Relaxed structures: Pt2NiGa

In Pt2NiGa, one Ga atom in 8 was replaced by Al or Sn. All runs used one cell of 32 atoms, in which the atoms and the lattice relaxed.

Pt2NiGa (P4/mmm), relaxed in PBEsol:
{"group": "P4/mmm", "cell": {"a": 3.87, "c": 3.612}, "sites": [["Ga", "1c", 0.5, 0.5, 0], ["Ni", "1a", 0, 0, 0], ["Pt", "2e", 0, 0.5, 0.5]]}

Al substituting for Ga in Pt2NiGa (P4/mmm), 1 in 8, spin-polarized, relaxed in PBEsol:
{"group": "I4/mmm", "cell": {"a": 7.737, "c": 14.451}, "sites": [["Al", "2b", 0, 0, 0.5], ["Ga", "2a", 0, 0, 0], ["Ga", "4c", 0, 0.5, 0], ["Ga", "4d", 0, 0.5, 0.25], ["Ga", "4e", 0, 0, 0.2505], ["Ni", "8f", 0.25, 0.25, 0.25], ["Ni", "8h", 0.2497, 0.2497, 0], ["Pt", "16n", 0, 0.2491, 0.3761], ["Pt", "16n", 0, 0.2503, 0.1255]]}

Al substituting for Ga in Pt2NiGa (P4/mmm), 1 in 8, spin-polarized, relaxed in r2SCAN (doubtful):
{"group": "I4/mmm", "cell": {"a": 7.792, "c": 14.469}, "sites": [["Al", "2a", 0, 0, 0], ["Ga", "2b", 0, 0, 0.5], ["Ga", "4c", 0, 0.5, 0], ["Ga", "4d", 0, 0.5, 0.25], ["Ga", "4e", 0, 0, 0.2495], ["Ni", "8f", 0.25, 0.25, 0.25], ["Ni", "8h", 0.2499, 0.2499, 0.5], ["Pt", "16n", 0, 0.249, 0.1238], ["Pt", "16n", 0, 0.2503, 0.3745]]}

Sn substituting for Ga in Pt2NiGa (P4/mmm), 1 in 8, spin-polarized, relaxed in PBEsol:
{"group": "I4/mmm", "cell": {"a": 7.744, "c": 14.654}, "sites": [["Ga", "2b", 0, 0, 0.5], ["Ga", "4c", 0, 0.5, 0], ["Ga", "4d", 0, 0.5, 0.25], ["Ga", "4e", 0, 0, 0.2508], ["Ni", "8f", 0.25, 0.25, 0.25], ["Ni", "8h", 0.2486, 0.2486, 0.5], ["Pt", "16n", 0, 0.2489, 0.3753], ["Pt", "16n", 0, 0.2536, 0.1285], ["Sn", "2a", 0, 0, 0]]}

Sn substituting for Ga in Pt2NiGa (P4/mmm), 1 in 8, spin-polarized, relaxed in r2SCAN (doubtful):
{"group": "I4/mmm", "cell": {"a": 7.801, "c": 14.664}, "sites": [["Ga", "2b", 0, 0, 0.5], ["Ga", "4c", 0, 0.5, 0], ["Ga", "4d", 0, 0.5, 0.25], ["Ga", "4e", 0, 0, 0.2509], ["Ni", "8f", 0.25, 0.25, 0.25], ["Ni", "8h", 0.2482, 0.2482, 0.5], ["Pt", "16n", 0, 0.249, 0.3754], ["Pt", "16n", 0, 0.2536, 0.1285], ["Sn", "2a", 0, 0, 0]]}
